Relaxed structures: Ta2MoCo8Ni

One point defect at a time was put into Ta2MoCo8Ni: Co vacancy (next to 12 Co, 3 Mo and 1 Ta); Ta vacancy (next to 10 Co, 3 Ni and 3 Ta). The perfect cell has 36 atoms. Its lattice was held, and the atoms relaxed.

Ta2MoCo8Ni (P3m1), spin-polarized, relaxed in r2SCAN+rVV10:
{"group": "P3m1", "cell": {"a": 4.662, "c": 7.757}, "sites": [["Co", "1a", 0, 0, 0.5016], ["Co", "1c", "2/3", "1/3", 0.5638], ["Co", "3d", 0.1708, 0.3416, 0.745], ["Co", "3d", 0.3409, 0.1704, 0.2543], ["Mo", "1b", "1/3", "2/3", 0.4393], ["Ni", "1a", 0, 0, 0.9992], ["Ta", "1b", "1/3", "2/3", 0.077], ["Ta", "1c", "2/3", "1/3", 0.9212]]}

A neutral Co vacancy (next to 12 Co, 3 Mo and 1 Ta) in Ta2MoCo8Ni (P3m1), 36-atom cell, spin-polarized, relaxed in r2SCAN:
{"group": "P31m", "cell": {"a": 8.101, "c": 7.786}, "sites": [["Co", "2b", "1/3", "2/3", 0.4377], ["Co", "3c", 0, 0.4946, 0.2507], ["Co", "3c", 0, 0.661, 0.4979], ["Co", "3c", 0, 0.8372, 0.7411], ["Co", "6d", 0.1636, 0.333, 0.256], ["Co", "6d", 0.1707, 0.6677, 0.7462], ["Mo", "3c", 0, 0.3395, 0.5602], ["Ni", "3c", 0, 0.6692, 0.9998], ["Ta", "1a", 0, 0, 0.0844], ["Ta", "2b", "1/3", "2/3", 0.0774], ["Ta", "3c", 0, 0.3321, 0.9241]]}

A neutral Co vacancy (next to 12 Co, 3 Mo and 1 Ta) in Ta2MoCo8Ni (P3m1), 36-atom cell, spin-polarized, relaxed in PBEsol:
{"group": "P31m", "cell": {"a": 8.02, "c": 7.531}, "sites": [["Co", "2b", "1/3", "2/3", 0.4531], ["Co", "3c", 0, 0.4984, 0.2516], ["Co", "3c", 0, 0.6656, 0.4989], ["Co", "3c", 0, 0.839, 0.744], ["Co", "6d", 0.1652, 0.3348, 0.2533], ["Co", "6d", 0.1714, 0.6687, 0.745], ["Mo", "3c", 0, 0.3403, 0.5418], ["Ni", "3c", 0, 0.6687, 0.9956], ["Ta", "1a", 0, 0, 0.1051], ["Ta", "2b", "1/3", "2/3", 0.0941], ["Ta", "3c", 0, 0.3333, 0.9213]]}

A neutral Co vacancy (next to 12 Co, 3 Mo and 1 Ta) in Ta2MoCo8Ni (P3m1), 36-atom cell, spin-polarized, relaxed in r2SCAN+rVV10:
{"group": "P31m", "cell": {"a": 8.075, "c": 7.757}, "sites": [["Co", "2b", "1/3", "2/3", 0.5619], ["Co", "3c", 0, 0.1627, 0.2585], ["Co", "3c", 0, 0.339, 0.5024], ["Co", "3c", 0, 0.5053, 0.7498], ["Co", "6d", 0.1635, 0.8303, 0.7441], ["Co", "6d", 0.1706, 0.5031, 0.2535], ["Mo", "3c", 0, 0.6613, 0.4407], ["Ni", "3c", 0, 0.3306, 0.0001], ["Ta", "1a", 0, 0, 0.9131], ["Ta", "2b", "1/3", "2/3", 0.9206], ["Ta", "3c", 0, 0.6679, 0.0774]]}

A neutral Ta vacancy (next to 10 Co, 3 Ni and 3 Ta) in Ta2MoCo8Ni (P3m1), 36-atom cell, spin-polarized, relaxed in r2SCAN:
{"group": "P31m", "cell": {"a": 8.101, "c": 7.786}, "sites": [["Co", "1a", 0, 0, 0.4174], ["Co", "2b", "1/3", "2/3", 0.4375], ["Co", "3c", 0, 0.4937, 0.2523], ["Co", "3c", 0, 0.6631, 0.4987], ["Co", "3c", 0, 0.8364, 0.7399], ["Co", "6d", 0.1623, 0.329, 0.2542], ["Co", "6d", 0.1688, 0.6629, 0.7478], ["Mo", "3c", 0, 0.3394, 0.5628], ["Ni", "3c", 0, 0.6615, 0.0004], ["Ta", "2b", "1/3", "2/3", 0.0747], ["Ta", "3c", 0, 0.3121, 0.9299]]}

A neutral Ta vacancy (next to 10 Co, 3 Ni and 3 Ta) in Ta2MoCo8Ni (P3m1), 36-atom cell, spin-polarized, relaxed in PBEsol:
{"group": "P31m", "cell": {"a": 8.02, "c": 7.531}, "sites": [["Co", "1a", 0, 0, 0.4426], ["Co", "2b", "1/3", "2/3", 0.443], ["Co", "3c", 0, 0.4983, 0.2554], ["Co", "3c", 0, 0.6689, 0.4991], ["Co", "3c", 0, 0.8366, 0.7428], ["Co", "6d", 0.1629, 0.3318, 0.251], ["Co", "6d", 0.1693, 0.6631, 0.7453], ["Mo", "3c", 0, 0.3373, 0.5511], ["Ni", "3c", 0, 0.6605, 0.9957], ["Ta", "2b", "1/3", "2/3", 0.0868], ["Ta", "3c", 0, 0.3127, 0.9311]]}

A neutral Ta vacancy (next to 10 Co, 3 Ni and 3 Ta) in Ta2MoCo8Ni (P3m1), 36-atom cell, spin-polarized, relaxed in r2SCAN+rVV10:
{"group": "P31m", "cell": {"a": 8.075, "c": 7.757}, "sites": [["Co", "1a", 0, 0, 0.5819], ["Co", "2b", "1/3", "2/3", 0.5628], ["Co", "3c", 0, 0.1635, 0.2599], ["Co", "3c", 0, 0.3365, 0.5013], ["Co", "3c", 0, 0.5061, 0.7475], ["Co", "6d", 0.1622, 0.8333, 0.746], ["Co", "6d", 0.1688, 0.5059, 0.2523], ["Mo", "3c", 0, 0.6607, 0.4377], ["Ni", "3c", 0, 0.3386, 0.9998], ["Ta", "2b", "1/3", "2/3", 0.925], ["Ta", "3c", 0, 0.6885, 0.0695]]}
